Relaxed structures: Sr6AgIn

A uniaxial stress strained Sr6AgIn along [110]. Positive strain is tensile. Indices refer to the conventional cell of the ordered crystal (I4/mmm). On the tetragonal axes of the simpler crystal in which Ag and In aren't told apart, [110] is of the type <100>. The atoms and the rest of the lattice relaxed, so that the only stress is the imposed one.

Sr6AgIn (I4/mmm), relaxed in PBEsol (VASP):
{"group": "I4/mmm", "cell": {"a": 5.704, "c": 20.178}, "sites": [["Ag", "2a", 0, 0, 0], ["In", "2b", 0, 0, 0.5], ["Sr", "4e", 0, 0, 0.2523], ["Sr", "8g", 0, 0.5, 0.0919]]}

Sr6AgIn (I4/mmm), -1.5% uniaxial strain along [110], relaxed in r2SCAN (VASP):
{"group": "Fmmm", "cell": {"a": 8.083, "b": 8.236, "c": 20.861}, "sites": [["Ag", "4a", 0, 0, 0], ["In", "4b", 0, 0, 0.5], ["Sr", "8i", 0, 0, 0.2525], ["Sr", "16j", 0.25, 0.25, 0.0903]]}

Sr6AgIn (I4/mmm), -1.5% uniaxial strain along [110], relaxed in PBEsol (VASP):
{"group": "Fmmm", "cell": {"a": 7.946, "b": 8.088, "c": 20.308}, "sites": [["Ag", "4a", 0, 0, 0], ["In", "4b", 0, 0, 0.5], ["Sr", "8i", 0, 0, 0.2524], ["Sr", "16j", 0.25, 0.25, 0.0918]]}

Sr6AgIn (I4/mmm), -0.75% uniaxial strain along [110], relaxed in r2SCAN (VASP):
{"group": "Fmmm", "cell": {"a": 8.145, "b": 8.222, "c": 20.804}, "sites": [["Ag", "4a", 0, 0, 0], ["In", "4b", 0, 0, 0.5], ["Sr", "8i", 0, 0, 0.2525], ["Sr", "16j", 0.25, 0.25, 0.0903]]}

Sr6AgIn (I4/mmm), -0.75% uniaxial strain along [110], relaxed in PBEsol (VASP):
{"group": "Fmmm", "cell": {"a": 8.006, "b": 8.077, "c": 20.243}, "sites": [["Ag", "4a", 0, 0, 0], ["In", "4b", 0, 0, 0.5], ["Sr", "8i", 0, 0, 0.2524], ["Sr", "16j", 0.25, 0.25, 0.0918]]}

Sr6AgIn (I4/mmm), +0.75% uniaxial strain along [110], relaxed in r2SCAN (VASP):
{"group": "Fmmm", "cell": {"a": 8.191, "b": 8.268, "c": 20.693}, "sites": [["Ag", "4a", 0, 0, 0], ["In", "4b", 0, 0, 0.5], ["Sr", "8i", 0, 0, 0.2525], ["Sr", "16j", 0.25, 0.25, 0.0904]]}

Sr6AgIn (I4/mmm), +0.75% uniaxial strain along [110], relaxed in PBEsol (VASP):
{"group": "Fmmm", "cell": {"a": 8.056, "b": 8.127, "c": 20.115}, "sites": [["Ag", "4a", 0, 0, 0], ["In", "4b", 0, 0, 0.5], ["Sr", "8i", 0, 0, 0.2523], ["Sr", "16j", 0.25, 0.25, 0.0919]]}

Sr6AgIn (I4/mmm), +1.5% uniaxial strain along [110], relaxed in r2SCAN (VASP):
{"group": "Fmmm", "cell": {"a": 8.178, "b": 8.329, "c": 20.638}, "sites": [["Ag", "4a", 0, 0, 0], ["In", "4b", 0, 0, 0.5], ["Sr", "8i", 0, 0, 0.2524], ["Sr", "16j", 0.25, 0.25, 0.0904]]}

Sr6AgIn (I4/mmm), +1.5% uniaxial strain along [110], relaxed in PBEsol (VASP):
{"group": "Fmmm", "cell": {"a": 8.046, "b": 8.188, "c": 20.052}, "sites": [["Ag", "4a", 0, 0, 0], ["In", "4b", 0, 0, 0.5], ["Sr", "8i", 0, 0, 0.2523], ["Sr", "16j", 0.25, 0.25, 0.092]]}

Sr6AgIn (I4/mmm), +1.5% uniaxial strain along [110], other dimensions held, relaxed in r2SCAN (VASP):
{"group": "Fmmm", "cell": {"a": 8.206, "b": 8.329, "c": 20.748}, "sites": [["Ag", "4a", 0, 0, 0], ["In", "4b", 0, 0, 0.5], ["Sr", "8i", 0, 0, 0.2524], ["Sr", "16j", 0.25, 0.25, 0.0902]]}

Sr6AgIn (I4/mmm), +1.5% uniaxial strain along [110], other dimensions held, relaxed in PBEsol (VASP):
{"group": "Fmmm", "cell": {"a": 8.067, "b": 8.188, "c": 20.178}, "sites": [["Ag", "4a", 0, 0, 0], ["In", "4b", 0, 0, 0.5], ["Sr", "8i", 0, 0, 0.2523], ["Sr", "16j", 0.25, 0.25, 0.0917]]}
